Relaxed structures: MgCdPb2O4

Biaxial strain was applied to MgCdPb2O4 in the (001) plane. Positive strain is tensile. The atoms and the rest of the lattice relaxed, so that the only stress is the imposed one.

MgCdPb2O4 (I4mm), -0.8% biaxial strain in the (001) plane, relaxed in r2SCAN+rVV10:
{"group": "I4mm", "cell": {"a": 5.714, "c": 25.582}, "sites": [["Cd", "2a", 0, 0, 0.8073], ["Cd", "4b", 0, 0.5, 0.3613], ["Mg", "2a", 0, 0, 0.3218], ["Mg", "4b", 0, 0.5, 0.0174], ["O", "8c", 0.2412, 0.2412, 0.3321], ["O", "8c", 0.2499, 0.2499, 0.6691], ["O", "8c", 0.2499, 0.2499, 0.0036], ["Pb", "2a", 0, 0, 0.1236], ["Pb", "2a", 0, 0, 0.4587], ["Pb", "2a", 0, 0, 0.6235], ["Pb", "2a", 0, 0, 0.9581], ["Pb", "4b", 0, 0.5, 0.2152]]}

MgCdPb2O4 (I4mm), -0.8% biaxial strain in the (001) plane, relaxed in rVV10:
{"group": "I4mm", "cell": {"a": 5.815, "c": 25.75}, "sites": [["Cd", "2a", 0, 0, 0.8063], ["Cd", "4b", 0, 0.5, 0.3614], ["Mg", "2a", 0, 0, 0.3208], ["Mg", "4b", 0, 0.5, 0.0193], ["O", "8c", 0.2405, 0.2405, 0.3316], ["O", "8c", 0.2499, 0.2499, 0.0061], ["O", "8c", 0.2499, 0.2499, 0.6675], ["Pb", "2a", 0, 0, 0.1213], ["Pb", "2a", 0, 0, 0.4602], ["Pb", "2a", 0, 0, 0.6213], ["Pb", "2a", 0, 0, 0.9596], ["Pb", "4b", 0, 0.5, 0.214]]}

MgCdPb2O4 (I4mm), +0.8% biaxial strain in the (001) plane, relaxed in r2SCAN+rVV10:
{"group": "I4mm", "cell": {"a": 5.806, "c": 25.108}, "sites": [["Cd", "2a", 0, 0, 0.8101], ["Cd", "4b", 0, 0.5, 0.3592], ["Mg", "2a", 0, 0, 0.3232], ["Mg", "4b", 0, 0.5, 0.0175], ["O", "8c", 0.2405, 0.2405, 0.3326], ["O", "8c", 0.2498, 0.2498, 0.6682], ["O", "8c", 0.25, 0.25, 0.0044], ["Pb", "2a", 0, 0, 0.1228], ["Pb", "2a", 0, 0, 0.4598], ["Pb", "2a", 0, 0, 0.6227], ["Pb", "2a", 0, 0, 0.9592], ["Pb", "4b", 0, 0.5, 0.214]]}

MgCdPb2O4 (I4mm), +0.8% biaxial strain in the (001) plane, relaxed in rVV10:
{"group": "I4mm", "cell": {"a": 5.909, "c": 25.3}, "sites": [["Cd", "2a", 0, 0, 0.809], ["Cd", "4b", 0, 0.5, 0.3594], ["Mg", "2a", 0, 0, 0.322], ["Mg", "4b", 0, 0.5, 0.0192], ["O", "8c", 0.2397, 0.2397, 0.3321], ["O", "8c", 0.2499, 0.2499, 0.667], ["O", "8c", 0.2499, 0.2499, 0.0066], ["Pb", "2a", 0, 0, 0.1209], ["Pb", "2a", 0, 0, 0.461], ["Pb", "2a", 0, 0, 0.6209], ["Pb", "2a", 0, 0, 0.9603], ["Pb", "4b", 0, 0.5, 0.2131]]}

MgCdPb2O4 (I4mm), +1.6% biaxial strain in the (001) plane, relaxed in r2SCAN+rVV10:
{"group": "I4mm", "cell": {"a": 5.852, "c": 24.889}, "sites": [["Cd", "2a", 0, 0, 0.8117], ["Cd", "4b", 0, 0.5, 0.358], ["Mg", "2a", 0, 0, 0.3239], ["Mg", "4b", 0, 0.5, 0.0176], ["O", "8c", 0.2401, 0.2401, 0.3328], ["O", "8c", 0.2498, 0.2498, 0.6677], ["O", "8c", 0.25, 0.25, 0.0048], ["Pb", "2a", 0, 0, 0.1224], ["Pb", "2a", 0, 0, 0.4604], ["Pb", "2a", 0, 0, 0.6223], ["Pb", "2a", 0, 0, 0.9598], ["Pb", "4b", 0, 0.5, 0.2133]]}

MgCdPb2O4 (I4mm), +1.6% biaxial strain in the (001) plane, relaxed in rVV10:
{"group": "I4mm", "cell": {"a": 5.956, "c": 25.089}, "sites": [["Cd", "2a", 0, 0, 0.8104], ["Cd", "4b", 0, 0.5, 0.3582], ["Mg", "2a", 0, 0, 0.3226], ["Mg", "4b", 0, 0.5, 0.0191], ["O", "8c", 0.2393, 0.2393, 0.3323], ["O", "8c", 0.2498, 0.2498, 0.6667], ["O", "8c", 0.2499, 0.2499, 0.0068], ["Pb", "2a", 0, 0, 0.1208], ["Pb", "2a", 0, 0, 0.4614], ["Pb", "2a", 0, 0, 0.6207], ["Pb", "2a", 0, 0, 0.9608], ["Pb", "4b", 0, 0.5, 0.2126]]}

MgCdPb2O4 (I4mm), +1.6% biaxial strain in the (001) plane, other dimensions held, relaxed in r2SCAN+rVV10:
{"group": "I4mm", "cell": {"a": 5.852, "c": 25.343}, "sites": [["Cd", "2a", 0, 0, 0.8123], ["Cd", "4b", 0, 0.5, 0.3574], ["Mg", "2a", 0, 0, 0.3242], ["Mg", "4b", 0, 0.5, 0.0168], ["O", "8c", 0.24, 0.24, 0.3328], ["O", "8c", 0.2498, 0.2498, 0.6681], ["O", "8c", 0.25, 0.25, 0.0044], ["Pb", "2a", 0, 0, 0.1236], ["Pb", "2a", 0, 0, 0.4607], ["Pb", "2a", 0, 0, 0.6235], ["Pb", "2a", 0, 0, 0.9601], ["Pb", "4b", 0, 0.5, 0.213]]}

MgCdPb2O4 (I4mm), +1.6% biaxial strain in the (001) plane, other dimensions held, relaxed in rVV10:
{"group": "I4mm", "cell": {"a": 5.956, "c": 25.515}, "sites": [["Cd", "2a", 0, 0, 0.811], ["Cd", "4b", 0, 0.5, 0.3576], ["Mg", "2a", 0, 0, 0.3229], ["Mg", "4b", 0, 0.5, 0.0187], ["O", "8c", 0.2393, 0.2393, 0.3322], ["O", "8c", 0.2499, 0.2499, 0.6668], ["O", "8c", 0.2499, 0.2499, 0.0066], ["Pb", "2a", 0, 0, 0.1216], ["Pb", "2a", 0, 0, 0.4619], ["Pb", "2a", 0, 0, 0.6216], ["Pb", "2a", 0, 0, 0.9614], ["Pb", "4b", 0, 0.5, 0.2121]]}
